Relaxed structures: Zr4InN3

In Zr4InN3, one N atom in 18 (site 2 of 2) was replaced by C, O or P. All runs used one cell of 48 atoms, in which the atoms and the lattice relaxed.

Zr4InN3 (P63/mmc), relaxed in r2SCAN:
{"group": "P6_3/mmc", "cell": {"a": 3.261, "c": 25.569}, "sites": [["In", "2d", "1/3", "2/3", 0.75], ["N", "2a", 0, 0, 0], ["N", "4f", "1/3", "2/3", 0.1027], ["Zr", "4e", 0, 0, 0.1526], ["Zr", "4f", "1/3", "2/3", 0.5532]]}

Zr4InN3 (P63/mmc), relaxed in PBEsol:
{"group": "P6_3/mmc", "cell": {"a": 3.235, "c": 25.362}, "sites": [["In", "2d", "1/3", "2/3", 0.75], ["N", "2a", 0, 0, 0], ["N", "4f", "1/3", "2/3", 0.1035], ["Zr", "4e", 0, 0, 0.1524], ["Zr", "4f", "1/3", "2/3", 0.5531]]}

Zr4InN3 (P63/mmc), relaxed in HSE06:
{"group": "P6_3/mmc", "cell": {"a": 3.245, "c": 25.488}, "sites": [["In", "2c", "1/3", "2/3", 0.25], ["N", "2a", 0, 0, 0], ["N", "4f", "1/3", "2/3", 0.6026], ["Zr", "4e", 0, 0, 0.1522], ["Zr", "4f", "1/3", "2/3", 0.0532]]}

C substituting for N (site 2 of 2) in Zr4InN3 (P63/mmc), 1 in 18, relaxed in r2SCAN:
{"group": "P31m", "cell": {"a": 5.655, "c": 25.598}, "sites": [["C", "1a", 0, 0, 0.396], ["In", "1a", 0, 0, 0.7503], ["In", "2b", "1/3", "2/3", 0.7503], ["In", "3c", 0, 0.3321, 0.2494], ["N", "1a", 0, 0, 0.1025], ["N", "2b", "1/3", "2/3", 0.1025], ["N", "2b", "1/3", "2/3", 0.397], ["N", "3c", 0, 0.3333, 0.8973], ["N", "3c", 0, 0.3336, 0.603], ["N", "3c", 0, 0.6667, 0.9998], ["N", "3c", 0, 0.6673, 0.5011], ["Zr", "1a", 0, 0, 0.5538], ["Zr", "1a", 0, 0, 0.9468], ["Zr", "2b", "1/3", "2/3", 0.5534], ["Zr", "2b", "1/3", "2/3", 0.9467], ["Zr", "3c", 0, 0.3304, 0.4469], ["Zr", "3c", 0, 0.3334, 0.053], ["Zr", "3c", 0, 0.6646, 0.3472], ["Zr", "3c", 0, 0.6666, 0.152], ["Zr", "3c", 0, 0.6667, 0.8476], ["Zr", "3c", 0, 0.6668, 0.6531]]}

C substituting for N (site 2 of 2) in Zr4InN3 (P63/mmc), 1 in 18, relaxed in PBEsol:
{"group": "P31m", "cell": {"a": 5.612, "c": 25.375}, "sites": [["C", "1a", 0, 0, 0.6044], ["In", "1a", 0, 0, 0.2498], ["In", "2b", "1/3", "2/3", 0.2498], ["In", "3c", 0, 0.332, 0.7506], ["N", "1a", 0, 0, 0.8968], ["N", "2b", "1/3", "2/3", 0.6036], ["N", "2b", "1/3", "2/3", 0.8968], ["N", "3c", 0, 0.3333, 0.1034], ["N", "3c", 0, 0.3336, 0.3963], ["N", "3c", 0, "2/3", 0.0002], ["N", "3c", 0, 0.6674, 0.499], ["Zr", "1a", 0, 0, 0.0531], ["Zr", "1a", 0, 0, 0.4465], ["Zr", "2b", "1/3", "2/3", 0.0531], ["Zr", "2b", "1/3", "2/3", 0.4467], ["Zr", "3c", 0, 0.3316, 0.5528], ["Zr", "3c", 0, 0.3334, 0.9472], ["Zr", "3c", 0, 0.6641, 0.6526], ["Zr", "3c", 0, 0.6666, 0.8482], ["Zr", "3c", 0, 0.6667, 0.1523], ["Zr", "3c", 0, 0.6668, 0.3472]]}

C substituting for N (site 2 of 2) in Zr4InN3 (P63/mmc), 1 in 18, relaxed in HSE06:
{"group": "P31m", "cell": {"a": 5.627, "c": 25.518}, "sites": [["C", "1a", 0, 0, 0.3961], ["In", "1a", 0, 0, 0.7503], ["In", "2b", "1/3", "2/3", 0.7503], ["In", "3c", 0, 0.3322, 0.2494], ["N", "1a", 0, 0, 0.1024], ["N", "2b", "1/3", "2/3", 0.1024], ["N", "2b", "1/3", "2/3", 0.3971], ["N", "3c", 0, 0.3333, 0.8974], ["N", "3c", 0, 0.3337, 0.6028], ["N", "3c", 0, 0.6666, 0.9998], ["N", "3c", 0, 0.6673, 0.5011], ["Zr", "1a", 0, 0, 0.5538], ["Zr", "1a", 0, 0, 0.9468], ["Zr", "2b", "1/3", "2/3", 0.5534], ["Zr", "2b", "1/3", "2/3", 0.9468], ["Zr", "3c", 0, 0.3304, 0.4469], ["Zr", "3c", 0, 0.3334, 0.053], ["Zr", "3c", 0, 0.6647, 0.3475], ["Zr", "3c", 0, 0.6666, 0.1516], ["Zr", "3c", 0, 0.6667, 0.8479], ["Zr", "3c", 0, 0.6668, 0.6527]]}

O substituting for N (site 2 of 2) in Zr4InN3 (P63/mmc), 1 in 18, relaxed in r2SCAN:
{"group": "P31m", "cell": {"a": 5.651, "c": 25.551}, "sites": [["In", "1a", 0, 0, 0.2501], ["In", "2b", "1/3", "2/3", 0.2501], ["In", "3c", 0, 0.3344, 0.75], ["N", "1a", 0, 0, 0.8974], ["N", "2b", "1/3", "2/3", 0.6025], ["N", "2b", "1/3", "2/3", 0.8974], ["N", "3c", 0, 0.3324, 0.3969], ["N", "3c", 0, 0.3333, 0.1028], ["N", "3c", 0, 0.6666, 0.0001], ["N", "3c", 0, 0.6668, 0.5007], ["O", "1a", 0, 0, 0.6002], ["Zr", "1a", 0, 0, 0.0533], ["Zr", "1a", 0, 0, 0.4475], ["Zr", "2b", "1/3", "2/3", 0.0533], ["Zr", "2b", "1/3", "2/3", 0.4463], ["Zr", "3c", 0, 0.3332, 0.9468], ["Zr", "3c", 0, 0.3457, 0.5525], ["Zr", "3c", 0, 0.662, 0.6531], ["Zr", "3c", 0, 0.6666, 0.1527], ["Zr", "3c", 0, 0.6668, 0.3476], ["Zr", "3c", 0, 0.667, 0.8474]]}

O substituting for N (site 2 of 2) in Zr4InN3 (P63/mmc), 1 in 18, relaxed in PBEsol:
{"group": "P31m", "cell": {"a": 5.607, "c": 25.34}, "sites": [["In", "1a", 0, 0, 0.2501], ["In", "2b", "1/3", "2/3", 0.2501], ["In", "3c", 0, 0.6656, 0.75], ["N", "1a", 0, 0, 0.8966], ["N", "2b", "1/3", "2/3", 0.6033], ["N", "2b", "1/3", "2/3", 0.8966], ["N", "3c", 0, 0.3331, 0.5006], ["N", "3c", 0, 0.3334, 0], ["N", "3c", 0, 0.6667, 0.1035], ["N", "3c", 0, 0.6675, 0.3963], ["O", "1a", 0, 0, 0.6016], ["Zr", "1a", 0, 0, 0.0531], ["Zr", "1a", 0, 0, 0.4477], ["Zr", "2b", "1/3", "2/3", 0.0531], ["Zr", "2b", "1/3", "2/3", 0.4466], ["Zr", "3c", 0, 0.3331, 0.8475], ["Zr", "3c", 0, 0.3332, 0.3478], ["Zr", "3c", 0, 0.3334, 0.1525], ["Zr", "3c", 0, 0.3372, 0.6529], ["Zr", "3c", 0, 0.6558, 0.5525], ["Zr", "3c", 0, 0.6667, 0.9469]]}

O substituting for N (site 2 of 2) in Zr4InN3 (P63/mmc), 1 in 18, relaxed in HSE06:
{"group": "P31m", "cell": {"a": 5.624, "c": 25.467}, "sites": [["In", "1a", 0, 0, 0.2501], ["In", "2b", "1/3", "2/3", 0.2501], ["In", "3c", 0, 0.3345, 0.7501], ["N", "1a", 0, 0, 0.8976], ["N", "2b", "1/3", "2/3", 0.6024], ["N", "2b", "1/3", "2/3", 0.8975], ["N", "3c", 0, 0.3324, 0.397], ["N", "3c", 0, 0.3333, 0.1027], ["N", "3c", 0, 0.6666, 0.0001], ["N", "3c", 0, 0.6669, 0.5007], ["O", "1a", 0, 0, 0.6], ["Zr", "1a", 0, 0, 0.0533], ["Zr", "1a", 0, 0, 0.4475], ["Zr", "2b", "1/3", "2/3", 0.0533], ["Zr", "2b", "1/3", "2/3", 0.4463], ["Zr", "3c", 0, 0.3331, 0.9469], ["Zr", "3c", 0, 0.3462, 0.5524], ["Zr", "3c", 0, 0.6615, 0.6527], ["Zr", "3c", 0, 0.6665, 0.1523], ["Zr", "3c", 0, 0.6667, 0.3479], ["Zr", "3c", 0, 0.6672, 0.8479]]}

P substituting for N (site 2 of 2) in Zr4InN3 (P63/mmc), 1 in 18, relaxed in r2SCAN:
{"group": "P31m", "cell": {"a": 5.692, "c": 25.66}, "sites": [["In", "1a", 0, 0, 0.7513], ["In", "2b", "1/3", "2/3", 0.7513], ["In", "3c", 0, 0.3285, 0.2464], ["N", "1a", 0, 0, 0.1007], ["N", "2b", "1/3", "2/3", 0.1007], ["N", "2b", "1/3", "2/3", 0.3984], ["N", "3c", 0, 0.3332, 0.6053], ["N", "3c", 0, 0.3334, 0.8971], ["N", "3c", 0, 0.6658, 0.5038], ["N", "3c", 0, 0.6667, 0.9988], ["P", "1a", 0, 0, 0.3917], ["Zr", "1a", 0, 0, 0.5556], ["Zr", "1a", 0, 0, 0.9461], ["Zr", "2b", "1/3", "2/3", 0.5563], ["Zr", "2b", "1/3", "2/3", 0.9461], ["Zr", "3c", 0, 0.3329, 0.0516], ["Zr", "3c", 0, 0.3445, 0.4503], ["Zr", "3c", 0, 0.6364, 0.3442], ["Zr", "3c", 0, 0.6667, 0.8479], ["Zr", "3c", 0, 0.6668, 0.1497], ["Zr", "3c", 0, 0.667, 0.6547]]}

P substituting for N (site 2 of 2) in Zr4InN3 (P63/mmc), 1 in 18, relaxed in PBEsol:
{"group": "P31m", "cell": {"a": 5.647, "c": 25.446}, "sites": [["In", "1a", 0, 0, 0.7513], ["In", "2b", "1/3", "2/3", 0.7513], ["In", "3c", 0, 0.3281, 0.2464], ["N", "1a", 0, 0, 0.1013], ["N", "2b", "1/3", "2/3", 0.1013], ["N", "2b", "1/3", "2/3", 0.3977], ["N", "3c", 0, 0.3333, 0.606], ["N", "3c", 0, 0.3334, 0.8963], ["N", "3c", 0, 0.6666, 0.5037], ["N", "3c", 0, 0.6667, 0.9988], ["P", "1a", 0, 0, 0.3917], ["Zr", "1a", 0, 0, 0.5554], ["Zr", "1a", 0, 0, 0.9463], ["Zr", "2b", "1/3", "2/3", 0.5562], ["Zr", "2b", "1/3", "2/3", 0.9463], ["Zr", "3c", 0, 0.333, 0.0514], ["Zr", "3c", 0, 0.3458, 0.4505], ["Zr", "3c", 0, 0.6351, 0.3443], ["Zr", "3c", 0, 0.6667, 0.8481], ["Zr", "3c", 0, 0.6668, 0.1495], ["Zr", "3c", 0, 0.667, 0.6545]]}

P substituting for N (site 2 of 2) in Zr4InN3 (P63/mmc), 1 in 18, relaxed in HSE06:
{"group": "P31m", "cell": {"a": 5.665, "c": 25.569}, "sites": [["In", "1a", 0, 0, 0.2487], ["In", "2b", "1/3", "2/3", 0.2486], ["In", "3c", 0, 0.3287, 0.7536], ["N", "1a", 0, 0, 0.8995], ["N", "2b", "1/3", "2/3", 0.6016], ["N", "2b", "1/3", "2/3", 0.8994], ["N", "3c", 0, 0.3332, 0.3949], ["N", "3c", 0, 0.3334, 0.1028], ["N", "3c", 0, 0.6657, 0.4963], ["N", "3c", 0, 0.6667, 0.0011], ["P", "1a", 0, 0, 0.6081], ["Zr", "1a", 0, 0, 0.0538], ["Zr", "1a", 0, 0, 0.4444], ["Zr", "2b", "1/3", "2/3", 0.0538], ["Zr", "2b", "1/3", "2/3", 0.4438], ["Zr", "3c", 0, 0.3328, 0.9485], ["Zr", "3c", 0, 0.3446, 0.5498], ["Zr", "3c", 0, 0.6365, 0.6555], ["Zr", "3c", 0, 0.6667, 0.1516], ["Zr", "3c", 0, 0.6669, 0.8508], ["Zr", "3c", 0, 0.6669, 0.3456]]}
